Relaxed structures: CuAsO4

In CuAsO4, every O atom was replaced by S or Se. Each began in the structure of CuAsO4, and the atoms and the lattice relaxed within its symmetry.

CuAsO4 (C2/m), unstable to distortion according to a learned potential, relaxed in rev-vdW-DF2 (VASP):
{"group": "C2/m", "cell": {"a": 9.45, "b": 2.758, "c": 5.935, "beta": 121.51}, "sites": [["As", "2d", 0, 0.5, 0.5], ["Cu", "2a", 0, 0, 0], ["O", "4i", 0.0656, 0.5, 0.8675], ["O", "4i", 0.1495, 0, 0.58]]}

CuAsO4 (C2/m), unstable to distortion according to a learned potential, relaxed in vdW-DF-cx (SIESTA) (doubtful: it relaxed to a cell whose proportions differ from the given one's by over 8%):
{"group": "C2/m", "cell": {"a": 9.719, "b": 2.775, "c": 5.691, "beta": 120.63}, "sites": [["As", "2d", 0, 0.5, 0.5], ["Cu", "2a", 0, 0, 0], ["O", "4i", 0.0841, 0.5, 0.8937], ["O", "4i", 0.1415, 0, 0.55]]}

CuAsS4 (C2/m), unstable to distortion according to a learned potential, relaxed in rev-vdW-DF2 (VASP):
{"group": "C2/m", "cell": {"a": 10.712, "b": 3.479, "c": 6.252, "beta": 108.65}, "sites": [["As", "2d", 0, 0.5, 0.5], ["Cu", "2a", 0, 0, 0], ["S", "4i", 0.1115, 0.5, 0.9224], ["S", "4i", 0.157, 0, 0.475]]}

CuAsSe4 (C2/m), unstable to distortion according to a learned potential, relaxed in rev-vdW-DF2 (VASP):
{"group": "C2/m", "cell": {"a": 11.687, "b": 3.816, "c": 6.523, "beta": 123.86}, "sites": [["As", "2d", 0, 0.5, 0.5], ["Cu", "2a", 0, 0, 0], ["Se", "4i", 0.1438, 0.5, 0.9898], ["Se", "4i", 0.1482, 0, 0.4658]]}

CuAsSe4 (C2/m), unstable to distortion according to a learned potential, relaxed in vdW-DF-cx (SIESTA):
{"group": "C2/m", "cell": {"a": 11.751, "b": 3.825, "c": 6.547, "beta": 123.64}, "sites": [["As", "2d", 0, 0.5, 0.5], ["Cu", "2a", 0, 0, 0], ["Se", "4i", 0.1435, 0.5, 0.9894], ["Se", "4i", 0.1478, 0, 0.4645]]}
